Sb4AlN5 (R3m)

This crystal was modelled from In4AlAs5 (R3m; itself made from InAs by substitution) by replacing As by N, then replacing In by Sb.

We optimised the atoms and lattice with plane-wave r2SCAN in our DFT code, keeping the symmetry. For comparison we relaxed it with the hybrid HSE06 (our DFT code), PBEsol (our DFT code) and the machine-learned potential PET-OMAD-S.

Computing times, on virtual CPUs of a shared AMD EPYC server
Method | k-points | One run
r2SCAN (our DFT code) | 11×11×11 | 3.6 min on 1 CPU
PBEsol (our DFT code) | 11×11×11 | 2.2 min on 1 CPU
SCAN+rVV10 (VASP) | 11×11×11 | not given
r2SCAN+D3(BJ) (our DFT code) | 11×11×11 | 2.8 min on 1 CPU
HSE06 (our DFT code) | 10×10×10 | 69 s on 16 CPUs
PET-OMAD-S | n/a | under 1 s on 1 CPU
One run is the wall time to compute the 10-atom cell from scratch, at fixed geometry with those k-points, plus any analysis of its bands, orbitals and charges, which differs between methods.

The cell's proportions changed by 52% as it relaxed. A machine-learned potential finds that this structure, once disturbed, distorts and gains at least 31 meV per atom. Spin-orbit coupling is left out of the properties listed below, though the crystal holds Sb.

The crystal is trigonal, R3m (No. 160, hexagonal axes), with a = 3.221 Å, c = 63.678 Å. Its sites are Al 3a (0, 0, 0.0453); N 3a (0, 0, 0.0125), 3a (0, 0, 0.6063), 3a (0, 0, 0.1995), 3a (0, 0, 0.7922), 3a (0, 0, 0.3817); Sb 3a (0, 0, 0.6624), 3a (0, 0, 0.2570), 3a (0, 0, 0.8502), 3a (0, 0, 0.4429).

At 0 K, r2SCAN finds a vibration that is very soft or unstable. In r2SCAN it is unstable against its elements.

Method | Band gap (eV) | Formation energy (eV/atom) | Volume per atom (Å³) | Highest phonon at Γ (cm⁻¹)
r2SCAN | 0.19 | 0.299 | 19.07 | 724
HSE06 | 0.43 | 0.423 | 19.73 | n/a
PBEsol | 0.15 | 0.294 | 17.97 | 713
PET-OMAD-S | n/a | 0.284 | 20.07 | 748

In VASP, PBEsol gives a formation energy of 0.245 eV/atom (while in our DFT code it gives 0.294 eV/atom).